Relaxed structures from a DFT study of Li on Ti's site in TiO2 (P42/mnm)

They can include metastable forms and reference structures, such as a clean host or a free molecule. Learned potentials proposed many of the starting structures, and made any amorphous part.

A periodic cell (LiO52Ti25, charge -3), relaxed in r2SCAN:
78
Lattice="9.1927 0 -2.9531 0 4.5963 -8.8593 4.5963 9.1927 0" pbc="T T T"
Ti 6.943 6.845 -10.363
Ti 11.561 11.502 -10.374
O 10.08 8.289 -10.324
O 8.298 10.087 -10.345
O 10.091 12.899 -10.322
O 8.243 5.548 -10.217
Ti 9.176 4.588 -8.959
Ti 4.608 4.59 -8.851
O 1.441 6.039 -8.858
O 3.211 7.819 -8.853
Ti 9.156 9.235 -8.878
O 5.996 10.596 -8.855
O 7.79 12.398 -8.857
O 5.959 6.017 -8.837
O 10.588 5.996 -8.844
O 7.773 7.826 -8.838
Ti 4.601 9.152 -8.836
O 10.57 10.592 -8.85
O 12.376 12.396 -8.848
O 5.485 3.707 -7.387
O 3.683 5.497 -7.372
O 8.285 5.51 -7.365
Ti 2.256 6.851 -7.41
Ti 6.919 6.877 -7.397
Ti 11.466 6.897 -7.38
O 5.493 8.301 -7.373
O 10.088 8.292 -7.373
O 3.704 10.108 -7.375
O 8.291 10.089 -7.373
O 12.881 10.107 -7.397
Ti 6.828 11.537 -7.386
Ti 11.478 11.454 -7.394
O 0.938 3.652 -7.269
O 3.225 3.187 -5.887
O 7.77 3.226 -5.925
Ti 4.591 4.59 -5.88
Ti 9.21 4.587 -5.949
O 5.99 5.997 -5.905
O 10.581 5.99 -5.907
O 3.197 7.805 -5.891
O 7.795 7.798 -5.899
Ti 9.172 9.195 -5.924
O 6.014 10.571 -5.881
O 10.554 10.612 -5.917
Ti 4.589 9.149 -5.845
O 12.843 10.143 -4.543
Ti 2.296 2.297 -4.438
Ti 6.955 2.262 -4.443
O 0.906 3.685 -4.409
O 5.488 3.71 -4.432
O 10.086 3.689 -4.435
O 3.69 5.502 -4.428
O 8.291 5.493 -4.428
Ti 6.895 6.864 -4.426
Ti 11.547 6.917 -4.409
O 5.503 8.282 -4.439
O 10.098 8.302 -4.435
O 8.295 10.089 -4.412
Li 9.192 0.004 -2.955
O 1.407 1.397 -2.956
O 5.994 1.4 -2.951
O 3.21 3.202 -2.95
O 7.79 3.197 -2.953
Ti 9.213 4.615 -2.963
O 6.012 5.971 -2.965
O 10.577 5.974 -2.953
O 3.192 7.795 -2.963
O 7.826 7.779 -2.967
O 12.34 7.758 -2.952
Ti 9.197 9.164 -2.96
Ti 4.594 4.553 -2.94
Ti 4.595 9.197 -2.852
O 5.536 8.246 -1.584
O 3.694 0.9 -1.483
O 5.488 3.71 -1.463
O 3.701 5.508 -1.478
Ti 6.826 6.945 -1.472
Ti 2.27 2.254 -1.449

A periodic cell (LiO52Ti25, charge -1), relaxed in r2SCAN:
78
Lattice="9.1927 0 -2.9531 0 4.5963 -8.8593 4.5963 9.1927 0" pbc="T T T"
Ti 6.974 6.872 -10.331
O 10.079 8.215 -10.342
O 8.299 10.084 -10.328
Ti 11.53 11.502 -10.32
O 10.099 12.881 -10.317
O 8.272 5.572 -10.229
Ti 9.207 4.61 -8.965
Ti 4.611 4.669 -8.875
O 3.097 7.682 -8.865
Ti 4.598 9.201 -8.871
O 5.959 10.628 -8.886
O 12.385 12.39 -8.852
O 5.973 6.016 -8.832
O 10.625 6.019 -8.841
O 7.769 7.826 -8.833
Ti 9.213 9.151 -8.817
O 10.58 10.572 -8.849
O 7.826 12.386 -8.848
O 5.498 3.732 -7.393
O 3.66 5.502 -7.381
O 8.283 5.518 -7.364
Ti 6.892 6.887 -7.364
O 5.465 8.283 -7.382
O 10.1 8.282 -7.361
O 3.676 10.058 -7.373
O 8.283 10.064 -7.4
O 12.877 10.111 -7.387
Ti 11.422 11.514 -7.393
Ti 6.846 11.592 -7.402
O 0.936 3.669 -7.281
Ti 11.429 6.818 -7.247
Ti 2.431 7.014 -7.189
O 3.245 3.187 -5.928
O 7.758 3.228 -5.932
Ti 4.585 4.582 -5.884
Ti 9.103 4.578 -5.948
O 5.98 6.007 -5.893
O 10.564 5.974 -5.867
O 7.773 7.801 -5.886
Ti 4.694 9.261 -5.888
Ti 9.142 9.267 -5.899
O 6.021 10.578 -5.917
O 10.521 10.642 -5.93
O 3.224 7.819 -5.828
O 12.774 10.133 -4.571
O 10.115 8.3 -4.458
Ti 6.915 2.257 -4.411
Ti 2.28 2.365 -4.411
O 10.064 3.618 -4.414
O 0.911 3.728 -4.421
O 5.491 3.737 -4.409
O 3.673 5.481 -4.412
O 8.27 5.468 -4.41
Ti 6.874 6.937 -4.42
O 5.496 8.3 -4.428
O 8.306 10.088 -4.415
Ti 11.499 6.925 -4.337
O 1.381 1.423 -3.08
Ti 9.238 4.564 -2.994
O 7.836 7.769 -2.965
Ti 9.247 9.174 -2.962
O 6.021 1.392 -2.949
O 3.202 3.167 -2.948
O 7.772 3.205 -2.946
Ti 4.64 4.619 -2.93
O 10.56 5.962 -2.935
O 5.934 6.088 -2.88
O 3.259 7.747 -2.914
O 12.344 7.725 -2.931
Li 13.567 9.174 -2.906
Ti 4.491 9.259 -2.939
O 3.798 0.925 -1.528
Ti 2.291 2.238 -1.529
O 5.472 3.703 -1.459
O 3.649 5.446 -1.453
Ti 7.032 6.853 -1.449
O 5.735 8.682 -1.405
O 1.441 0.707 -0.656

A periodic cell (LiO52Ti25, charge +1), relaxed in r2SCAN:
78
Lattice="9.1927 0 -2.9531 0 4.5963 -8.8593 4.5963 9.1927 0" pbc="T T T"
Ti 6.941 6.86 -10.34
O 10.086 8.197 -10.346
O 8.306 10.013 -10.322
Ti 11.507 11.495 -10.314
O 10.079 12.933 -10.317
O 8.258 5.574 -10.225
Ti 9.227 4.616 -8.979
O 3.095 7.702 -8.864
Ti 4.568 9.218 -8.871
O 5.94 10.642 -8.888
O 7.893 12.293 -8.853
O 12.383 12.388 -8.852
Ti 4.691 4.578 -8.771
O 5.915 6.021 -8.85
O 10.627 6.031 -8.827
O 7.76 7.812 -8.825
Ti 9.247 9.103 -8.808
O 10.564 10.575 -8.838
O 0.96 3.742 -7.358
O 3.639 5.485 -7.385
O 8.249 5.512 -7.383
Ti 6.894 6.9 -7.379
O 5.458 8.291 -7.384
O 3.667 10.06 -7.359
O 8.274 10.056 -7.405
O 12.873 10.122 -7.39
Ti 11.449 11.511 -7.39
Ti 6.843 11.617 -7.433
O 5.505 3.73 -7.343
O 10.098 8.283 -7.337
Ti 11.422 6.832 -7.236
Ti 2.455 7.025 -7.173
Ti 9.062 4.617 -5.963
O 3.226 3.194 -5.918
O 7.76 3.207 -5.91
O 5.954 6.03 -5.883
O 10.554 5.978 -5.867
O 7.761 7.803 -5.896
Ti 4.692 9.217 -5.924
Ti 9.111 9.312 -5.922
O 5.995 10.602 -5.936
O 10.549 10.614 -5.907
Ti 4.539 4.624 -5.825
O 3.241 7.828 -5.804
O 8.281 0.943 -4.47
Ti 2.218 2.337 -4.493
Ti 6.856 6.952 -4.453
Ti 6.926 2.23 -4.403
O 0.895 3.733 -4.429
O 5.497 3.74 -4.416
O 10.04 3.653 -4.427
O 3.682 5.505 -4.387
O 8.256 5.481 -4.41
O 5.508 8.346 -4.395
O 10.086 8.29 -4.443
O 8.266 10.076 -4.404
Ti 11.522 6.894 -4.339
O 1.362 1.499 -3.018
O 3.235 3.216 -3.008
Ti 9.208 4.576 -2.985
Ti 9.239 9.09 -3.031
Ti 4.463 9.324 -2.981
O 5.936 1.402 -2.924
O 7.755 3.197 -2.947
Ti 4.715 4.629 -2.933
O 10.541 5.961 -2.922
O 5.943 6.088 -2.885
O 12.341 7.706 -2.927
O 3.252 7.784 -2.886
O 7.837 7.75 -2.933
Li 13.444 9.18 -2.865
Ti 2.316 2.508 -1.649
O 3.638 5.439 -1.46
Ti 7.063 6.751 -1.452
O 3.495 0.844 -1.43
O 5.473 3.72 -1.445
O 5.915 8.677 -1.444
O 1.97 0.45 -0.803

A periodic cell (LiO52Ti25, atomic moments summing to 0.9 μB), relaxed in r2SCAN:
78
Lattice="9.1927 0 -2.9531 0 4.5963 -8.8593 4.5963 9.1927 0" pbc="T T T"
Ti 6.971 6.873 -10.336
O 10.086 8.199 -10.335
O 8.32 10.037 -10.326
Ti 11.513 11.506 -10.323
O 10.088 12.899 -10.319
O 8.284 5.582 -10.234
Ti 9.216 4.612 -8.964
Ti 4.612 4.668 -8.863
O 3.09 7.69 -8.858
Ti 4.582 9.203 -8.883
O 5.961 10.616 -8.889
O 7.848 12.356 -8.865
O 12.373 12.397 -8.857
O 5.972 6.014 -8.833
O 10.628 6.014 -8.831
O 7.768 7.821 -8.823
Ti 9.244 9.124 -8.797
O 10.574 10.572 -8.846
O 5.489 3.741 -7.382
O 3.646 5.499 -7.387
O 8.276 5.516 -7.366
Ti 6.898 6.889 -7.367
O 5.464 8.279 -7.386
O 3.677 10.061 -7.368
O 8.291 10.063 -7.397
O 12.87 10.129 -7.41
Ti 11.404 11.547 -7.393
Ti 6.847 11.599 -7.433
O 0.927 3.674 -7.303
Ti 11.434 6.82 -7.253
O 10.104 8.277 -7.341
Ti 2.444 7.027 -7.168
O 3.232 3.193 -5.928
O 7.761 3.219 -5.926
Ti 4.571 4.596 -5.869
Ti 9.086 4.596 -5.944
O 5.974 6.016 -5.88
O 10.573 5.968 -5.869
O 7.772 7.808 -5.881
Ti 4.688 9.24 -5.934
Ti 9.13 9.282 -5.892
O 6.019 10.58 -5.929
O 10.546 10.625 -5.917
O 3.238 7.83 -5.811
Ti 2.234 2.351 -4.476
O 12.84 10.136 -4.512
Ti 6.924 2.244 -4.407
O 10.065 3.605 -4.421
O 0.901 3.717 -4.426
O 5.493 3.734 -4.416
O 3.688 5.495 -4.405
O 8.285 5.474 -4.406
Ti 6.852 6.964 -4.433
O 5.495 8.325 -4.41
O 10.091 8.295 -4.435
O 8.291 10.097 -4.41
Ti 11.492 6.919 -4.333
O 1.388 1.444 -3.04
O 3.21 3.202 -2.989
Ti 9.245 4.545 -3.001
Ti 9.227 9.167 -2.969
Ti 4.443 9.312 -3
O 6.002 1.395 -2.942
O 7.768 3.207 -2.947
Ti 4.679 4.638 -2.941
O 10.556 5.947 -2.929
O 5.953 6.076 -2.886
O 12.343 7.715 -2.93
O 3.244 7.773 -2.901
O 7.808 7.789 -2.925
Li 13.467 9.177 -2.865
Ti 2.362 2.355 -1.62
O 3.739 0.937 -1.497
O 5.468 3.703 -1.458
O 3.652 5.448 -1.458
Ti 7.073 6.765 -1.451
O 5.762 8.679 -1.392
O 1.557 0.518 -0.648

A periodic cell (LiO128Ti63, charge -3), relaxed in r2SCAN:
192
Lattice="-9.1927 -9.1927 0 9.1927 -9.1927 0 0 -9.1927 11.8124" pbc="T T T"
Ti 2.269 -16.124 1.435
Ti 6.933 -11.467 1.433
Ti -2.244 -16.141 1.468
O -3.699 -14.686 1.478
O 0.896 -14.686 1.479
O -5.484 -12.9 1.478
O -0.893 -12.886 1.471
O 3.698 -12.89 1.477
Ti -2.294 -11.495 1.479
Ti 2.302 -11.494 1.478
Ti -6.943 -11.444 1.47
O -3.686 -10.095 1.472
O 0.906 -10.098 1.472
O 5.493 -10.089 1.48
O -5.485 -8.305 1.479
O -0.896 -8.296 1.472
O 3.694 -8.299 1.471
Ti -2.294 -6.901 1.475
Ti 2.304 -6.901 1.48
O -3.689 -5.504 1.477
O 0.902 -5.508 1.471
O -0.888 -3.708 1.479
O -0.943 -17.442 1.577
O -8.241 -10.144 1.576
Ti 0.002 -18.391 2.838
Ti -4.592 -13.793 2.912
O 1.401 -12.394 2.949
O 3.201 -10.593 2.949
O -3.193 -7.801 2.949
O -1.392 -6 2.949
O -3.228 -16.974 2.973
O 1.411 -16.982 2.963
O -1.411 -15.156 2.973
O 3.211 -15.183 2.964
Ti -0.007 -13.797 2.952
Ti 4.601 -13.794 2.962
O -7.773 -12.429 2.971
O -3.188 -12.389 2.954
O 5.99 -12.404 2.964
O -5.957 -10.611 2.972
O -1.392 -10.593 2.95
O 7.791 -10.604 2.963
Ti -4.596 -9.207 2.952
Ti 0.005 -9.197 2.975
Ti 4.606 -9.188 2.952
O 1.401 -7.8 2.951
O 3.197 -6.004 2.954
Ti 0.015 -4.599 2.953
O 0.915 -19.301 4.449
O -0.907 -17.478 4.449
O 3.703 -17.492 4.427
Ti -2.29 -16.095 4.424
Ti 2.317 -16.076 4.397
O -3.694 -14.691 4.436
O 0.901 -14.69 4.427
O 5.503 -14.696 4.43
O -5.49 -12.894 4.435
O -0.891 -12.884 4.433
O 3.698 -12.89 4.43
O 8.3 -12.897 4.426
Ti -6.894 -11.491 4.425
Ti -2.287 -11.487 4.444
Ti 2.301 -11.494 4.425
Ti 6.883 -11.511 4.397
O -3.683 -10.091 4.433
O 0.907 -10.1 4.422
O 5.497 -10.094 4.427
O -0.898 -8.293 4.421
O 3.691 -8.302 4.433
Ti -2.292 -6.9 4.424
Ti 2.297 -6.906 4.444
O 0.899 -5.509 4.433
Ti 0.005 -18.39 5.844
O -1.396 -19.789 5.901
O -3.202 -16.989 5.91
O 1.404 -16.989 5.901
O -5.991 -15.191 5.899
O -1.396 -15.183 5.91
O 3.202 -15.191 5.906
Ti -4.592 -13.793 5.875
Ti 0.004 -13.793 5.903
Ti 4.6 -13.793 5.931
O -7.788 -12.403 5.909
O -3.194 -12.394 5.899
O 1.405 -12.403 5.896
O 5.999 -12.395 5.906
O -5.983 -10.597 5.91
O -1.396 -10.596 5.905
O 3.21 -10.597 5.896
Ti -4.593 -9.197 5.903
Ti 4.6 -9.196 5.903
O -3.201 -7.797 5.896
O 1.405 -7.797 5.905
O -1.396 -5.991 5.896
Ti 0.004 -4.6 5.903
Ti 0.005 -9.197 5.961
O -0.891 -22.077 7.373
Ti -2.287 -20.68 7.36
Ti 2.301 -20.686 7.38
O -3.683 -19.284 7.373
O 0.907 -19.293 7.384
O -5.489 -17.492 7.379
O -0.899 -17.486 7.384
O 3.692 -17.494 7.373
Ti -6.876 -16.076 7.407
Ti -2.292 -16.093 7.379
Ti 2.296 -16.098 7.361
Ti 6.902 -16.095 7.378
O -8.292 -14.69 7.379
O -3.689 -14.696 7.375
O 0.899 -14.702 7.373
O 5.499 -14.692 7.37
O -5.495 -12.89 7.376
O -0.893 -12.896 7.379
O 3.702 -12.894 7.37
Ti -2.308 -11.509 7.407
Ti 2.298 -11.491 7.379
O -3.695 -10.094 7.379
O 0.915 -10.108 7.356
O -0.906 -8.286 7.357
Ti 0.004 -18.389 8.83
O -7.782 -16.983 8.842
O 5.965 -16.974 8.834
O -5.982 -15.182 8.841
O 7.782 -15.158 8.834
Ti -4.591 -13.793 8.843
O -3.202 -12.403 8.841
O 1.42 -12.429 8.834
O -1.402 -10.603 8.843
O 3.236 -10.612 8.834
Ti -0.004 -22.988 8.853
O -3.188 -21.582 8.851
O 1.401 -21.587 8.856
O -1.392 -19.786 8.855
O 3.202 -19.785 8.856
Ti -4.596 -18.4 8.853
Ti 4.605 -18.379 8.853
O -3.193 -16.993 8.856
O 1.401 -16.993 8.855
O -1.392 -15.192 8.856
O 3.197 -15.197 8.852
Ti 0.014 -13.79 8.853
Ti 4.6 -13.792 8.893
Ti 0.004 -9.195 8.966
O 8.249 -17.442 10.229
O 0.951 -10.143 10.229
O 0.896 -23.878 10.326
O -0.894 -22.079 10.334
O 3.698 -22.083 10.329
Ti -2.294 -20.687 10.324
Ti 2.304 -20.686 10.329
O -3.686 -19.288 10.334
O 0.905 -19.291 10.333
O 5.493 -19.282 10.326
O -5.485 -17.497 10.326
O -0.897 -17.488 10.333
O 3.694 -17.491 10.334
Ti -2.294 -16.093 10.327
Ti 2.304 -16.093 10.324
Ti 6.951 -16.14 10.331
O -3.689 -14.696 10.328
O 0.902 -14.7 10.334
O 5.493 -14.685 10.328
O -0.888 -12.9 10.326
O 3.708 -12.901 10.328
Ti 2.249 -11.444 10.333
Ti -6.921 -16.122 10.37
Ti -2.26 -11.465 10.369
O -1.393 -24.376 11.808
Ti 0.002 -22.984 11.808
O -3.187 -21.581 11.808
O 1.404 -21.588 11.809
O -5.983 -19.788 11.808
O -1.393 -19.787 11.809
O 3.203 -19.788 11.809
Ti -4.594 -18.395 11.809
Ti 0.005 -18.39 11.809
Ti 4.604 -18.387 11.809
O -3.195 -16.991 11.808
O 1.402 -16.993 11.808
O 5.992 -16.992 11.808
O -7.745 -16.946 11.808
O -5.976 -15.177 11.808
O -1.395 -15.19 11.808
O 3.196 -15.198 11.809
Ti -4.592 -13.794 11.809
Ti 0.009 -13.797 11.808
Ti 4.6 -13.792 11.81
O -3.208 -12.409 11.809
O 1.402 -12.403 11.809
O -1.439 -10.641 11.809
Li 0.005 -9.197 11.808

A periodic cell (LiO128Ti63, charge -1), relaxed in r2SCAN:
192
Lattice="-9.1927 -9.1927 0 9.1927 -9.1927 0 0 -9.1927 11.8124" pbc="T T T"
Ti 0.023 -13.829 -0.001
O -3.17 -12.399 0.004
O 1.408 -12.42 0.001
O -5.938 -10.585 0.025
O -1.371 -10.606 0.003
O 3.218 -10.621 0.002
Ti 4.597 -9.202 0.003
Li 8.979 -9.203 0.044
O -3.161 -7.802 0.004
O 1.403 -7.791 0.005
O 5.985 -7.797 0.008
O -1.375 -5.99 0.006
O 3.213 -6 0.001
Ti 0.032 -4.571 0.002
O -3.229 -3.24 0.007
Ti -4.554 -13.811 0.05
Ti 6.958 -11.446 1.443
Ti -2.234 -16.142 1.477
O 0.908 -14.765 1.467
O -3.691 -14.68 1.489
O -5.484 -12.9 1.476
O -0.871 -12.91 1.476
O 3.683 -12.938 1.475
Ti -2.279 -11.5 1.488
Ti 2.307 -11.511 1.48
Ti -6.949 -11.415 1.477
O -3.66 -10.087 1.479
O 0.917 -10.104 1.473
O 5.507 -10.094 1.479
O -5.492 -8.298 1.473
O -0.888 -8.303 1.474
O 3.697 -8.305 1.473
Ti -2.271 -6.896 1.484
Ti 2.313 -6.894 1.486
O -3.712 -5.531 1.473
O 0.924 -5.486 1.468
O -0.878 -3.693 1.483
O -0.908 -17.418 1.573
O -8.245 -10.127 1.584
Ti 2.45 -15.989 1.66
Ti 0.027 -18.366 2.85
Ti -4.601 -13.763 2.938
O 3.21 -10.608 2.948
O 1.406 -7.798 2.94
O -1.388 -5.992 2.949
O -3.211 -16.98 2.973
O 1.449 -16.976 2.96
O -1.405 -15.161 2.974
O 3.239 -15.173 3.022
Ti 0 -13.81 2.957
Ti 4.702 -13.728 2.962
O -7.763 -12.415 2.975
O -3.178 -12.389 2.956
O 1.41 -12.413 2.954
O 6.014 -12.395 2.954
O -5.949 -10.606 2.971
O -1.375 -10.605 2.955
O 7.803 -10.589 2.962
Ti -4.575 -9.22 2.952
Ti 0.006 -9.194 2.952
Ti 4.616 -9.193 2.952
O -3.191 -7.795 2.953
O 3.21 -6 2.95
Ti 0.029 -4.587 2.956
O 3.703 -17.501 4.442
Ti -2.285 -16.093 4.43
O -3.681 -14.685 4.437
O 0.916 -14.705 4.439
O 5.505 -14.682 4.437
O -5.475 -12.886 4.443
O -0.876 -12.895 4.433
O 3.708 -12.884 4.422
O 8.306 -12.888 4.425
Ti -6.887 -11.481 4.435
Ti -2.274 -11.498 4.446
Ti 2.305 -11.493 4.429
Ti 6.923 -11.482 4.431
O -3.673 -10.095 4.435
O 0.911 -10.098 4.422
O 5.512 -10.102 4.423
O -0.895 -8.296 4.418
O 3.702 -8.309 4.426
Ti -2.294 -6.896 4.429
Ti 2.311 -6.9 4.421
O 0.905 -5.508 4.428
O 0.936 -19.282 4.456
O -0.885 -17.474 4.457
Ti 2.269 -16.147 4.532
O -1.378 -19.799 5.907
Ti -4.581 -18.387 5.902
Ti -0.009 -18.412 5.855
O -3.181 -16.988 5.91
O 5.991 -16.982 5.899
O -5.977 -15.191 5.868
O -1.372 -15.183 5.917
O 3.205 -15.196 5.919
Ti -9.177 -13.797 5.906
Ti -4.58 -13.807 5.886
Ti 0.029 -13.794 5.913
Ti 4.569 -13.756 5.916
O -7.783 -12.397 5.907
O -3.177 -12.394 5.917
O 1.411 -12.391 5.907
O 6.004 -12.392 5.907
O -5.964 -10.611 5.926
O -1.386 -10.596 5.904
O 3.209 -10.591 5.906
Ti -4.586 -9.203 5.909
Ti 0.016 -9.208 5.911
O 1.407 -7.804 5.878
O -1.397 -5.988 5.9
O 1.399 -16.988 5.95
O -0.883 -22.088 7.384
Ti -2.285 -20.708 7.39
Ti 2.307 -20.699 7.39
O -3.653 -19.294 7.359
O 0.919 -19.299 7.393
O -5.457 -17.494 7.372
O -0.88 -17.494 7.389
O 3.688 -17.501 7.379
Ti -6.876 -16.109 7.353
Ti -2.262 -16.091 7.379
Ti 2.326 -16.073 7.442
Ti 6.872 -16.063 7.377
O -8.274 -14.683 7.366
O -3.683 -14.707 7.386
O 0.938 -14.66 7.41
O 5.491 -14.667 7.373
O -5.496 -12.92 7.391
O -0.882 -12.889 7.383
O 3.676 -12.893 7.391
Ti -2.293 -11.503 7.4
Ti 2.272 -11.438 7.396
O -3.666 -10.086 7.396
O 0.902 -10.086 7.359
O -0.92 -8.283 7.363
O -7.809 -16.978 8.729
Ti -4.522 -18.389 8.847
Ti 0.016 -18.401 8.831
O 5.933 -16.947 8.826
O -5.984 -15.237 8.836
O 7.773 -15.157 8.832
Ti -4.572 -13.799 8.842
O -3.203 -12.408 8.842
O 3.25 -10.588 8.836
Ti 0.006 -23.02 8.855
O -3.182 -21.587 8.861
O 1.408 -21.608 8.869
O -1.376 -19.798 8.862
O 3.214 -19.807 8.866
Ti 4.602 -18.379 8.861
O -3.137 -17.001 8.853
O 1.407 -16.982 8.872
O -1.372 -15.176 8.865
O 3.218 -15.191 8.879
Ti 4.624 -13.786 8.867
Ti 0.019 -13.749 8.872
O 1.356 -12.274 8.927
O -1.334 -10.632 8.88
Ti -0.099 -9.113 8.885
O 8.175 -17.451 10.194
O 0.889 -23.965 10.342
O -0.87 -22.102 10.339
O 3.683 -22.132 10.338
Ti -2.261 -20.698 10.349
Ti 2.302 -20.704 10.335
O -3.658 -19.306 10.341
O 0.921 -19.296 10.339
O 5.506 -19.284 10.326
O -5.368 -17.466 10.288
O -0.879 -17.493 10.34
O 3.689 -17.5 10.345
Ti -6.877 -16.148 10.26
Ti -2.248 -16.079 10.334
Ti 6.899 -16.115 10.341
O -3.704 -14.726 10.342
O 0.931 -14.664 10.337
O 5.482 -14.671 10.329
O -0.911 -12.914 10.345
O 3.709 -12.858 10.339
Ti 2.302 -16.09 10.365
Ti -2.292 -11.486 10.374
Ti 2.432 -11.48 10.36
O 1.15 -9.696 10.419
O -7.742 -17.668 11.158
O -1.408 -24.379 11.805
Ti -4.552 -18.355 11.797
Ti 0.019 -18.401 11.803
O -6.091 -15.313 11.804
Ti -4.59 -13.803 11.802
O 1.391 -12.33 11.779
O -1.443 -10.659 11.796

A periodic cell (LiO128Ti63, charge +1), relaxed in r2SCAN:
192
Lattice="-9.1927 -9.1927 0 9.1927 -9.1927 0 0 -9.1927 11.8124" pbc="T T T"
O -1.398 -15.178 0
Ti 0.01 -13.802 0.024
O -3.185 -12.398 0.003
O -5.878 -10.701 0.021
O -1.397 -10.605 0.003
O 3.216 -10.614 0
O 6.021 -7.817 -0.001
O -1.403 -6.01 0.004
O -3.214 -3.217 0.003
Ti -4.503 -13.87 0.057
Ti -4.495 -9.297 0.107
Li 8.969 -9.231 0.05
Ti -2.224 -16.153 1.476
O 0.911 -14.757 1.464
O -3.676 -14.702 1.504
O -5.481 -12.937 1.475
O -0.877 -12.91 1.486
O 3.684 -12.929 1.475
Ti -2.237 -11.54 1.487
Ti 2.305 -11.512 1.477
Ti -6.939 -11.434 1.469
Ti 6.975 -11.434 1.453
O -8.201 -10.084 1.533
O -3.655 -10.102 1.522
O 0.903 -10.106 1.466
O 5.515 -10.098 1.475
O -5.514 -8.325 1.475
O -0.913 -8.31 1.468
O 3.705 -8.306 1.467
Ti -2.295 -6.899 1.488
Ti 2.303 -6.907 1.455
O -3.719 -5.527 1.47
O 0.916 -5.497 1.463
O -0.889 -3.706 1.475
O -0.875 -17.415 1.555
Ti 2.483 -15.965 1.662
Ti 0.062 -18.358 2.832
Ti -4.624 -13.749 2.944
O 6.019 -12.385 2.95
O 3.206 -10.608 2.947
Ti -0.015 -9.192 2.91
Ti 4.629 -9.205 2.922
O 1.403 -7.801 2.932
O -1.397 -6.002 2.936
O 3.208 -6.008 2.943
Ti 0.01 -4.571 2.938
O -3.201 -16.993 2.968
O 1.457 -16.961 2.953
O -1.398 -15.17 2.978
O 3.254 -15.163 3.036
Ti 0.021 -13.836 2.986
Ti 4.721 -13.735 2.953
O -7.776 -12.411 2.963
O -3.179 -12.398 2.958
O 1.407 -12.418 2.955
O -5.951 -10.617 2.971
O -1.379 -10.614 2.954
O 7.819 -10.587 2.954
Ti -4.619 -9.191 3.017
O -3.209 -7.796 2.958
O 0.93 -19.281 4.445
O -0.884 -17.473 4.448
Ti -2.297 -16.087 4.428
O -3.681 -14.69 4.446
O 0.909 -14.71 4.45
O 5.513 -14.678 4.435
O -5.479 -12.889 4.44
O -0.882 -12.905 4.436
O 3.706 -12.885 4.424
O 8.303 -12.892 4.42
Ti -6.897 -11.478 4.435
Ti -2.303 -11.518 4.427
Ti 2.311 -11.5 4.419
Ti 6.927 -11.485 4.427
O -3.677 -10.098 4.444
O 0.912 -10.103 4.414
O 5.503 -10.101 4.423
O -0.892 -8.304 4.417
O 3.69 -8.307 4.414
Ti -2.299 -6.892 4.429
Ti 2.309 -6.883 4.367
O 0.905 -5.512 4.416
O 3.696 -17.502 4.457
Ti 2.256 -16.143 4.54
Ti -0.027 -18.407 5.835
Ti 0.029 -9.238 5.85
Ti 4.565 -9.183 5.844
O -1.393 -19.796 5.909
O -3.209 -16.996 5.913
O 1.394 -16.998 5.949
O -5.981 -15.192 5.868
O -1.393 -15.196 5.936
O 3.201 -15.2 5.918
Ti -4.582 -13.816 5.89
Ti -0.007 -13.8 5.93
Ti 4.535 -13.748 5.907
O -7.786 -12.398 5.904
O -3.166 -12.383 5.925
O 1.397 -12.396 5.91
O 6 -12.39 5.904
O -5.973 -10.603 5.921
O -1.372 -10.599 5.907
O 3.203 -10.603 5.907
Ti -4.579 -9.219 5.946
O -3.195 -7.796 5.902
O 1.401 -7.801 5.867
O -1.391 -5.994 5.899
Ti 0.044 -4.632 5.883
Ti -6.895 -16.143 7.28
O -0.901 -8.273 7.348
O -0.895 -22.085 7.37
Ti -2.281 -20.742 7.372
Ti 2.299 -20.69 7.388
O -3.679 -19.3 7.363
O 0.904 -19.298 7.392
O -5.503 -17.52 7.379
O -0.918 -17.504 7.393
O 3.704 -17.499 7.39
Ti -2.308 -16.115 7.382
Ti 2.316 -16.085 7.444
Ti 6.861 -16.055 7.368
O -8.279 -14.673 7.365
O -3.678 -14.685 7.385
O 0.92 -14.681 7.405
O 5.499 -14.689 7.366
O -5.48 -12.89 7.385
O -0.888 -12.892 7.395
O 3.684 -12.911 7.392
Ti -2.253 -11.477 7.374
Ti 2.241 -11.473 7.388
O -3.657 -10.091 7.398
O 0.925 -10.063 7.376
Ti -0.035 -22.977 8.826
Ti -4.549 -18.517 8.765
Ti -0.009 -18.405 8.809
O 5.995 -16.987 8.847
O -7.808 -16.896 8.773
O -5.941 -15.176 8.785
O 7.792 -15.165 8.833
Ti -4.503 -13.705 8.832
Ti -0.075 -9.032 8.806
O -3.197 -21.589 8.858
O 1.401 -21.602 8.865
O -1.401 -19.8 8.859
O 3.211 -19.799 8.867
Ti 4.616 -18.383 8.875
O -3.263 -16.993 8.886
O 1.401 -16.993 8.87
O -1.4 -15.208 8.865
O 3.219 -15.208 8.872
Ti -0.016 -13.811 8.875
Ti 4.659 -13.837 8.86
O -3.171 -12.371 8.853
O 1.36 -12.328 8.91
O -1.304 -10.589 8.889
O 3.255 -10.647 8.855
Ti -6.855 -15.866 10.149
O 0.868 -23.917 10.338
O -0.892 -22.084 10.337
O 3.678 -22.121 10.333
Ti -2.275 -20.699 10.34
Ti 2.296 -20.692 10.328
O -3.697 -19.26 10.333
O 0.903 -19.299 10.338
O 5.518 -19.288 10.331
O -0.91 -17.502 10.338
O 3.703 -17.5 10.341
O 8.332 -17.434 10.267
Ti 6.968 -16.153 10.346
Ti -2.323 -16.115 10.332
O -3.706 -14.7 10.338
O 0.92 -14.689 10.338
O 5.52 -14.706 10.326
O 3.723 -12.952 10.335
O -0.913 -12.924 10.339
O -5.728 -17.579 10.396
Ti 2.303 -16.099 10.354
Ti 2.448 -11.651 10.362
Ti -2.227 -11.446 10.353
O 1.33 -9.725 10.366
O -7.187 -17.926 10.999
O 1.399 -21.609 11.811
Ti 0.004 -18.405 11.771
Ti 4.599 -18.4 11.804
O -3.236 -17.004 11.799
O 1.399 -16.994 11.81
O -6.102 -15.314 11.79
O 3.219 -15.213 11.807
Ti -0.007 -13.819 11.811
Ti -4.546 -13.73 11.796
O 1.376 -12.355 11.783
O -1.405 -10.658 11.803
